Ca2CdCo3O6 (Fmmm)

The starting structure is that of LiBa2Cu3O6 (Fmmm), with Cu replaced by Co, Ba replaced by Ca, and Li replaced by Cd.

Method
VASP relaxed the atoms and the lattice in PBE+U, with PBE PAW potentials (O, Ca_pv, Co, Cd), a 520 eV cutoff, Gaussian smearing of 0.05 eV, U = 3.32 eV on Co d and 4×4×4 k-points along the computed cell's own vectors. r2SCAN was run once at that geometry, with no U, from the same starting spins. The spins are collinear and spin–orbit coupling is left out, so no moment has an orbital part. An atom's moment is the part within a sphere round it, so the atoms' moments needn't add up to the cell's. In a test, such moments on V to Ni lay typically 0.2 to 0.4 μB from measured ordered moments. In a test, a search of spin orders like the one below ended with antiparallel spins for three in four known antiferromagnets, and with parallel ones for seven in eight ferromagnets.

Computing times, on virtual CPUs of a shared server
Method | k-points | Work | Runs | Total CPU time
PBE+U (VASP) | 4×4×4 | 1 cell of 24 atoms, relaxed | 14 | 21 h
r2SCAN (VASP) | 4×4×4 | 1 cell of 24 atoms, fixed geometry | 1 | 1.9 h
A total includes any relaxation, mostly from another method's geometry, and further runs for band edges, spin states, other properties or references, whose cells and meshes can differ.

The PBE+U formation energy is against the pure elements, each relaxed by the same method but with no U on Co. It includes the fitted corrections of Wang et al. (2021) that the Materials Project uses: −0.687 eV for each O and −1.638 eV for each Co. In a test on known compounds, such values lay typically 0.05 eV per atom from measured enthalpies, and over 0.18 in one case of ten. It doesn't show whether the crystal is stable against other compounds.

Structure
The crystal is orthorhombic (Fmmm). Its 24-atom cell in fractional coordinates:
a, b, c = 8.511, 7.855, 7.184 Å; α, β, γ = 68.77°, 59.34°, 51.89°
O 0.9127 0.3141 0.3292
O 0.444 0.3292 0.3141
O 0.6708 0.556 0.0873
O 0.6859 0.0873 0.556
O 0.0873 0.6859 0.6708
O 0.556 0.6708 0.6859
O 0.9765 0.7297 0.2703
O 0.0235 0.2703 0.7297
O 0.3292 0.444 0.9127
O 0.3141 0.9127 0.444
O 0.7297 0.9765 0.0235
O 0.2703 0.0235 0.9765
Ca 0.75 0.75 0.75
Ca 0.25 0.25 0.25
Ca 0.2579 0.7421 0.2579
Ca 0.7421 0.2579 0.7421
Co 0.9738 0.2811 0.0262
Co 0.7189 0.0262 0.2811
Co 0.0262 0.7189 0.9738
Co 0.2811 0.9738 0.7189
Co 0.6564 0.3436 0.3436
Co 0.3436 0.6564 0.6564
Cd 0.6905 0.6905 0.3095
Cd 0.3095 0.3095 0.6905

Spin moments in μB, in the same order of atoms:
PBE+U: 0.14 0.14 0.14 0.14 −0.14 −0.14 0.00 0.00 −0.14 −0.14 0.00 0.00 0.00 0.00 0.00 0.00 2.63 2.63 −2.63 −2.63 2.53 −2.53 0.00 0.00
r2SCAN: 0.18 0.18 0.18 0.18 −0.18 −0.18 0.00 0.00 −0.18 −0.18 0.00 0.00 0.00 0.00 0.00 0.00 2.60 2.60 −2.60 −2.60 2.45 −2.45 0.00 0.00

Results
Net spin moment of the 24-atom cell: PBE+U gives 0.00 μB, r2SCAN gives 0.00 μB
Formation energy: PBE+U gives −1.759 eV/atom
Volume: PBE+U gives 13.51 Å³ per atom

In PBE+U the state given has antiparallel spins that cancel, and a gap at the computed k-points. Its spins started with sizes of 4 μB on Co. The crystal was first relaxed from a start with parallel spins, and two other patterns of signs were then tried at that geometry. The lower lay 75 meV per atom of Co below the first state, so it was relaxed in its turn and is the one given. The first had parallel spins, with a net moment of 18.00 μB for this cell. An order that wasn't tried may lie lower. The relaxation kept the symmetry of the atoms and their starting spins. Any distortions of under 0.02 Å were then averaged out.